PdNi2Au2In (P3m1)

PdNi2Au2In was modelled from PdNi2Cu2In (P3m1; itself made from Ni2In by substitution) by replacing Cu by Au.

We optimised the atoms and lattice with plane-wave PBEsol in VASP, keeping the symmetry. For comparison we relaxed it with the machine-learned potential SevenNet-l3i5, r2SCAN (VASP) and r2SCAN-L (VASP).

Computing times, on virtual CPUs of a shared Intel Xeon server
Method | k-points | One run
PBEsol (VASP) | 10×10×7 | 2.3 min on 1 CPU
r2SCAN (VASP) | 10×10×7 | 2.8 min on 4 CPUs
r2SCAN-L (VASP) | 10×10×7 | 2.9 min on 2 CPUs
SevenNet-l3i5 | n/a | under 1 s on 1 CPU
One run is the wall time to compute the 6-atom cell from scratch, at fixed geometry with those k-points, plus any analysis of its bands, orbitals and charges, which differs between methods.

A machine-learned potential finds that this structure, once disturbed, distorts and gains at least 40 meV per atom. The properties listed below are for a state with no moment on Ni. Optical values are for the mean permittivity over polarisations, from direct transitions, broadened by 0.1 eV or more, and lack excitons, local fields and phonons. They have a k-mesh of their own (16×16×12), which can leave them a few per cent off. Free electrons have Gaussian fillings of 0.2 eV here, and an assumed damping of 0.1 eV. In tests on known metals, the reflectance of orange or red light was typically 5 points off, but up to 30 in coloured ones such as copper and gold. In tests on known crystals, the index and extinction at 193 nm were typically 0.1 off, and at times 0.6. r2SCAN-L is an orbital-free form of r2SCAN, which takes the density's Laplacian in place of the kinetic energy density. A review of the runs doubts the refractive index at 589 nm, reflectance at 589 nm, extinction coefficient at 193 nm, volume per atom and formation energy from r2SCAN (VASP), as this method may have relaxed the cell to another structure than the given one.

The crystal is trigonal (P3m1). Its primitive cell in extended XYZ format, in Å:
6
Lattice="4.349 0 0 -2.1745 3.7663 0 0 0 5.448" pbc="T T T"
Ni 0 2.511 2.514
Ni 0 0 4.747
Au 0 2.511 5.243
Au 2.174 1.255 0.908
Pd 0 0 2.058
In 2.174 1.255 3.597

Property | PBEsol | SevenNet-l3i5 | r2SCAN | r2SCAN-L
Formation energy (eV/atom) | −0.057 | −0.050 | −0.052 | −0.023
Volume per atom (Å³) | 14.87 | 15.86 | 15.19 | 15.54
Reflectance at 589 nm (%) | 58.0 | n/a | 56.0 | 59.0
Refractive index at 589 nm | 2.67 | n/a | 2.39 | 2.66
Extinction coefficient at 193 nm | 1.68 | n/a | 1.72 | 1.71
Bulk modulus (GPa) | n/a | 147 | n/a | n/a

It has no band gap in PBEsol, and the states at the Fermi level are mainly Ni d. In GPAW, PBEsol gives a reflectance at 589 nm of 48.8%, a refractive index at 589 nm of 3.19 and an extinction coefficient at 193 nm of 2.10. The hybrid HSE06 in the program VASP has no result, as it failed a test of convergence.

At 0 K, SevenNet-l3i5 finds a vibration that is very soft or unstable.